Relaxed structures: TiNiSi2

In TiNiSi2, every Ti atom was replaced by Mo, Hf, Ta or W. Each began in the structure of TiNiSi2, and the atoms and the lattice relaxed within its symmetry.

HfNiSi2 (P4/mmm), unstable to distortion according to a learned potential, relaxed in PBEsol (VASP):
{"group": "P4/mmm", "cell": {"a": 3.874, "c": 3.698}, "sites": [["Hf", "1b", 0, 0, 0.5], ["Ni", "1d", 0.5, 0.5, 0.5], ["Si", "2f", 0, 0.5, 0]]}

HfNiSi2 (P4/mmm), held on the lattice of TiNiSi2, spin-polarized, relaxed in PBEsol (VASP):
{"group": "P4/mmm", "cell": {"a": 3.773, "c": 3.494}, "sites": [["Hf", "1b", 0, 0, 0.5], ["Ni", "1d", 0.5, 0.5, 0.5], ["Si", "2f", 0, 0.5, 0]]}
